Hexagonal Sn4N2TeSe from first principles

Sn4N2TeSe was derived from Zr4C2TeSe (P-6m2) by replacing Zr by Sn, then replacing C by N.

r2SCAN: meta-GGA DFT (our DFT code), gave the structure
HSE06: hybrid DFT (our DFT code), relaxed for itself
PBEsol: plane-wave DFT (our DFT code), relaxed for itself
PET-MAD-S 1.6: machine-learned potential, relaxed for itself

Computing times, on virtual CPUs of a shared AMD EPYC server
Method | k-points | One run
r2SCAN (our DFT code) | 11×11×3 | 66 s on 1 CPU
r2SCAN (VASP) | 11×11×3 | not given
PBEsol (our DFT code) | 11×11×3 | 31 s on 1 CPU
SCAN (VASP) | 11×11×3 | not given
MS1 (VASP) | 11×11×3 | not given
HSE06 (our DFT code) | 9×9×3 | 73 s on 6 CPUs
HSE12 (our DFT code) | 9×9×3 | 81 s on 6 CPUs
PET-MAD-S 1.6 | n/a | under 1 s on 1 CPU
One run is the wall time to compute the 8-atom cell from scratch, at fixed geometry with those k-points, plus any analysis of its bands, orbitals and charges, which differs between methods.

A machine-learned potential finds that this structure, once disturbed, distorts and gains at least 185 meV per atom. HSE06 tends to make a metal's bands too wide and its moments too large, so a GGA is often nearer to measurement. The density of states is a broadened average over interpolated bands, and can be 20% or more from the value at the Fermi level itself.

The crystal is hexagonal (P-6m2). Its primitive cell in POSCAR format:
Sn4N2TeSe
1.0
3.7617 0 0
-1.8808 3.2577 0
0 0 13.558
N Se Sn Te
2 1 4 1
Direct
0.6667 0.3333 0.2702
0.6667 0.3333 0.7298
0.3333 0.6667 0.5
0 0 0.3545
0 0 0.6455
0.3333 0.6667 0.1627
0.3333 0.6667 0.8373
0 0 0

At 0 K, PBEsol finds it unstable, with imaginary vibration at the zone centre (down to 65i cm⁻¹). In r2SCAN it is unstable against its elements.

Formation energy (eV/atom): r2SCAN gives 0.353, HSE06 gives 0.448, PBEsol gives 0.206, PET-MAD-S 1.6 gives 0.336
Volume per atom (Å³): r2SCAN gives 20.77, HSE06 gives 20.46, PBEsol gives 20.20, PET-MAD-S 1.6 gives 20.77
Density of states at E_F (states/eV per atom): r2SCAN gives 0.37, HSE06 gives 0.37, PBEsol gives 0.40

It has no band gap in r2SCAN. It has none in HSE06 or HSE12 either. With 15×15×4 k-points in place of 11×11×3, r2SCAN gives a density of states at E_F of 0.40 states/eV per atom.